Relaxed structures: CaCdGeP2

Films of CaCdGeP2 with (11-20) faces were cut to different thicknesses. Each has the bulk's composition, and bare surfaces. Indices refer to the conventional cell of the ordered crystal (P63mc). The in-plane lattice was held at the bulk's, and all atoms relaxed.

The (11-20) surface of CaCdGeP2 (P63mc), 4.0 Å film, relaxed in PBEsol:
20
Lattice="16.706 0 0 0 6.8527 0 0 0 14.9772" pbc="T T F"
P 10.075 1.468 6.255
P 1.722 5.385 6.255
Ca 0.173 3.117 6.614
Ca 8.526 3.736 6.614
Ge 5.388 0.922 6.85
P 14.947 1.068 6.866
P 6.594 5.785 6.866
Ge 13.741 5.93 6.85
Cd 2.829 0.577 7
Cd 11.182 6.276 7
Cd 11.182 2.849 7.978
Cd 2.829 4.003 7.978
P 6.594 2.359 8.112
Ge 13.741 2.504 8.127
Ge 5.388 4.349 8.127
P 14.947 4.494 8.112
Ca 8.526 0.31 8.363
Ca 0.173 6.543 8.363
P 1.722 1.958 8.722
P 10.075 4.894 8.722

The (11-20) surface of CaCdGeP2 (P63mc), 5.9 Å film, relaxed in PBEsol:
30
Lattice="16.706 0 0 0 6.8527 0 0 0 16.9544" pbc="T T F"
P 9.904 1.174 6.245
P 1.551 5.678 6.245
Ca 0.101 3.388 6.534
Ca 8.454 3.465 6.534
P 14.969 1.142 6.58
P 6.616 5.711 6.58
Cd 2.958 0.695 6.909
Ge 5.535 0.882 6.935
Ge 13.888 5.97 6.935
Cd 11.311 6.157 6.909
Ca 8.385 0.006 8.477
Cd 11.008 2.071 8.477
Ge 13.885 2.089 8.477
P 1.799 2.36 8.477
P 6.578 2.384 8.477
P 10.152 4.492 8.477
P 14.931 4.469 8.477
Cd 2.654 4.782 8.477
Ge 5.532 4.764 8.477
Ca 0.032 6.847 8.477
Cd 2.958 0.695 10.045
Ge 5.535 0.882 10.019
Ge 13.888 5.97 10.019
Cd 11.311 6.157 10.045
P 14.969 1.142 10.375
Ca 0.101 3.388 10.42
Ca 8.454 3.465 10.42
P 6.616 5.711 10.375
P 9.904 1.174 10.71
P 1.551 5.678 10.71

The (11-20) surface of CaCdGeP2 (P63mc), 7.9 Å film, relaxed in PBEsol:
40
Lattice="16.706 0 0 0 6.8527 0 0 0 18.9316" pbc="T T F"
P 9.959 1.306 6.187
P 1.606 5.547 6.187
Ca 0.085 3.33 6.595
Ca 8.438 3.522 6.595
Ge 5.574 0.913 6.713
Ge 13.927 5.939 6.713
Cd 2.941 0.611 6.828
P 14.954 1.168 6.777
P 6.601 5.685 6.777
Cd 11.294 6.242 6.828
Cd 11.079 2.261 8.298
Cd 2.726 4.591 8.298
Ca 8.509 0.099 8.436
P 1.853 2.205 8.424
P 10.206 4.648 8.424
Ca 0.156 6.754 8.436
P 6.461 2.262 8.507
Ge 13.762 2.308 8.459
Ge 5.409 4.545 8.459
P 14.814 4.591 8.507
P 14.814 1.165 10.424
P 6.461 5.688 10.424
Ge 5.409 1.119 10.472
P 10.206 1.222 10.507
Ca 0.156 3.328 10.495
Ca 8.509 3.525 10.495
P 1.853 5.631 10.507
Ge 13.762 5.734 10.472
Cd 2.726 1.165 10.634
Cd 11.079 5.688 10.634
Cd 11.294 2.816 12.103
Cd 2.941 4.037 12.103
P 6.601 2.258 12.155
Ge 13.927 2.513 12.218
Ge 5.574 4.34 12.218
P 14.954 4.594 12.155
Ca 8.438 0.096 12.337
Ca 0.085 6.757 12.337
P 1.606 2.121 12.744
P 9.959 4.732 12.744
